Crystal record: Rh2Ag2Cu10TaAl (Fmm2)

This crystal was derived from RhAgCu5Al (Pmm2; itself made from Cu3Al by substitution) by replacing 50% of the Al by Ta in an ordered pattern.

Method
PBEsol: plane-wave DFT (GPAW), gave the structure
HSE06: hybrid DFT (VASP), at the PBEsol geometry
PET-OMAD-S: machine-learned potential, relaxed for itself

Computing times, on virtual CPUs of a shared Intel Xeon server
Method | k-points | One run
PBEsol (GPAW) | 6×6×6 | 3.8 min on 8 CPUs
r2SCAN-L (VASP) | 6×6×6 | not given
HSE06 (VASP) | 6×6×6 | not given
PET-OMAD-S | n/a | under 1 s on 1 CPU
One run is the wall time to compute the 16-atom cell from scratch, at fixed geometry with those k-points, plus any analysis of its bands, orbitals and charges, which differs between methods. HSE06 (VASP) takes its exact exchange from every second k-point along each axis.

HSE06 tends to make a metal's bands too wide and its moments too large, so a GGA is often nearer to measurement. The density of states is a broadened average over interpolated bands, and can be 20% or more from the value at the Fermi level itself.

Structure
{"space_group": "Fmm2 (No. 42)", "abc_angstrom": [8.512, 11.15, 8.769], "angles": [90, 90, 90], "sites": [["Ta", "4a", 0, 0, 0.6563], ["Al", "4a", 0, 0, 0.1619], ["Cu", "8d", 0.2472, 0, 0.342], ["Cu", "8c", 0, 0.3811, 0.4088], ["Cu", "8c", 0, 0.1203, 0.4054], ["Cu", "16e", 0.2467, 0.1189, 0.0904], ["Rh", "8b", 0.25, 0.25, 0.3508], ["Ag", "8c", 0, 0.2493, 0.153]]}

Stability
At 0 K, PET-OMAD-S finds no imaginary vibration at the zone centre. In PBEsol it is unstable against its elements.

Properties
Method | Formation energy (eV/atom) | Volume per atom (Å³) | Bulk modulus (GPa) | Density of states within 0.4 eV of E_F (states/eV per atom)
PBEsol | 0.079 | 13.00 | n/a | 0.61
HSE06 | n/a | n/a | n/a | 0.41
PET-OMAD-S | 0.054 | 12.88 | 162 | n/a

It has no band gap in PBEsol, and the states at the Fermi level are mainly Rh d and Cu d. It has none in HSE06 either. r2SCAN in the program VASP has no result, as its relaxation didn't settle in 14 steps. r2SCAN in the program GPAW has no result, as its relaxation didn't settle in 14 steps.